Relaxed structures: YSc2InN4

One point defect at a time was put into strained YSc2InN4: Sc-on-Y antisite; Ne interstitial. The perfect cell has 32 atoms. Its lattice was held, and the atoms relaxed.

YSc2InN4 (Pmm2), under +2% of biaxial strain in the (001) plane (on the ordered crystal's own axes), relaxed in AM05 (SIESTA):
{"group": "Pmm2", "cell": {"a": 3.331, "b": 4.715, "c": 6.488}, "sites": [["In", "1a", 0, 0, 0.4959], ["N", "1b", 0, 0.5, 0.0124], ["N", "1b", 0, 0.5, 0.4849], ["N", "1c", 0.5, 0, 0.2385], ["N", "1c", 0.5, 0, 0.7684], ["Sc", "1a", 0, 0, 0.0079], ["Sc", "1d", 0.5, 0.5, 0.2447], ["Y", "1d", 0.5, 0.5, 0.7473]]}

A neutral Sc-on-Y antisite in YSc2InN4 (Pmm2), under +2% of biaxial strain in the (001) plane (on the ordered crystal's own axes), 32-atom cell, relaxed in PBEsol (VASP):
{"group": "Fmm2", "cell": {"a": 9.431, "b": 13.326, "c": 12.922}, "sites": [["In", "16e", 0.2488, 0.1242, 0.1235], ["N", "8b", 0.25, 0.25, 0.2581], ["N", "8b", 0.25, 0.25, 0.4949], ["N", "8c", 0, 0.1206, 0.1221], ["N", "8c", 0, 0.1219, 0.378], ["N", "8c", 0, 0.1252, 0.8813], ["N", "8c", 0, 0.1255, 0.6175], ["N", "8d", 0.2436, 0, 0.2567], ["N", "8d", 0.2495, 0, 0.4946], ["Sc", "4a", 0, 0, 0.0007], ["Sc", "4a", 0, 0, 0.2506], ["Sc", "4a", 0, 0, 0.4961], ["Sc", "8c", 0, 0.2499, 0.9974], ["Sc", "16e", 0.2487, 0.1243, 0.378], ["Y", "4a", 0, 0, 0.7489], ["Y", "8c", 0, 0.2482, 0.2482]]}

A neutral Sc-on-Y antisite in YSc2InN4 (Pmm2), under +2% of biaxial strain in the (001) plane (on the ordered crystal's own axes), 32-atom cell, relaxed in AM05 (SIESTA):
{"group": "Fmm2", "cell": {"a": 9.431, "b": 13.326, "c": 12.975}, "sites": [["In", "16e", 0.2487, 0.1242, 0.1235], ["N", "8b", 0.25, 0.25, 0.2592], ["N", "8b", 0.25, 0.25, 0.494], ["N", "8c", 0, 0.1204, 0.122], ["N", "8c", 0, 0.1218, 0.3781], ["N", "8c", 0, 0.1252, 0.8815], ["N", "8c", 0, 0.1255, 0.6172], ["N", "8d", 0.2433, 0, 0.2576], ["N", "8d", 0.2495, 0, 0.4937], ["Sc", "4a", 0, 0, 0.0005], ["Sc", "4a", 0, 0, 0.251], ["Sc", "4a", 0, 0, 0.4958], ["Sc", "8c", 0, 0.2499, 0.9972], ["Sc", "16e", 0.2488, 0.1243, 0.378], ["Y", "4a", 0, 0, 0.7491], ["Y", "8c", 0, 0.2481, 0.2484]]}

A neutral Ne interstitial in YSc2InN4 (Pmm2), under +2% of biaxial strain in the (001) plane (on the ordered crystal's own axes), 32-atom cell, relaxed in PBEsol (VASP):
33
Lattice="0 -4.7153 6.4609 0 4.7153 6.4609 -6.6629 4.7153 0" pbc="T T T"
N -3.32 2.345 0.085
Sc 0 -0.237 0.383
N -3.334 2.37 3.117
In -3.293 0.02 3.179
In 0 -0.002 3.292
Y -4.918 2.414 4.8
Y -1.664 2.409 4.81
N -4.692 -0.055 4.89
N -1.624 0.022 4.918
N -5.039 4.737 4.918
N -1.971 4.66 4.89
Sc 0 -0.01 6.433
Sc -3.344 0.02 6.473
N -3.343 2.345 6.545
N 0 2.41 6.546
Sc -3.319 4.735 6.473
N 0 -2.106 6.655
Sc -1.658 -2.308 8.013
N -5.006 0.005 8.046
N -1.69 0.034 7.979
Sc -5.005 2.407 8.013
N -4.973 4.749 7.979
N -1.657 4.721 8.046
Sc -1.718 2.265 8.064
Sc -4.945 6.98 8.064
In 0 -0.072 9.412
N 0 -2.326 9.61
In -3.37 0.02 9.64
N 0 2.346 9.575
N -3.329 2.37 9.577
Y -4.999 2.409 11.271
Y -1.745 2.414 11.261
Ne 0 0.96 11.58
